Tetragonal LiRhCo2C from first principles

LiRhCo2C was derived from MgRhCo2C (P4/mmm) by replacing Mg by Li.

How was it computed?
Structure relaxed by PBEsol in the program VASP. Relaxed separately: the machine-learned potential SevenNet-0.

Computing times, on virtual CPUs of a shared Intel Xeon server
Method | k-points | One run
PBEsol (VASP) | 10×10×10 | not given
mBEEF (VASP) | 10×10×10 | not given
rSCAN (VASP) | 10×10×10 | not given
SevenNet-0 | n/a | under 1 s on 1 CPU
PBEsol+DMFT (w2dynamics) | 16×16×16 | 12 min on 8 CPUs
One run is the wall time to compute the 5-atom cell from scratch, at fixed geometry with those k-points, plus any analysis of its bands, orbitals and charges, which differs between methods. DMFT's k-points and times are for primitive cells, which can have fewer atoms, and one run covers its bands and all the iterations of its loop.

The formation energy's elemental references include diamond-cubic C. The anisotropy is the energy with the spins across an axis, as a mean over such directions, less that with them along it. Here that axis is the crystal's main axis of symmetry. It is the spin-orbit part alone, with no dipolar or shape energy, for a perfectly ordered crystal at 0 K, from the magnetic force theorem on a finer k-mesh than the one listed (in the first method, 18×18×16). In tests on 17 metals, PBEsol gave the measured sign for 16, but came within a factor of two for only 10. Bulk LiRhCo2C was computed with parallel spins. At its relaxed geometry under PBEsol, the lower of two antiparallel starts ends about 30 meV per magnetic atom higher, and no other order was tried.

Where are the atoms?
The crystal is tetragonal (P4/mmm). Its primitive cell in extended XYZ format, in Å:
5
Lattice="-3.6968 0 0 0 -3.6968 0 0 0 3.9603" pbc="T T T"
C -1.848 -1.848 1.98
Li 0 0 0
Co 0 -1.848 1.98
Co -1.848 0 1.98
Rh -1.848 -1.848 0

What does the calculation predict?
Property | PBEsol | SevenNet-0
Formation energy (eV/atom) | 0.001 | −0.080
Spin moment per atom (μB) | 0.38 | n/a
Volume per atom (Å³) | 10.82 | 11.26
Magnetocrystalline anisotropy (positive for an easy axis), in meV/atom | −0.156 | n/a

It has no band gap in PBEsol, and the states at the Fermi level are mainly Co d. rSCAN in the program VASP disagrees on the spin moment per atom, giving 0.65 μB. Dynamical mean-field theory (PBEsol+DMFT in w2dynamics; U = 7.3 eV and J = 0.88 eV on Co d; U = 4.5 eV and J = 0.67 eV on Rh d) describes the paramagnet at 600 K. Such results depend on U and J. The paramagnet is a Fermi liquid. It has a mass enhancement of 2.7 and unscreened d moments of up to 0.8 μB.

What is known of its stability?
At 0 K, SevenNet-0 finds it unstable, with imaginary vibration at the zone centre (down to 146i cm⁻¹).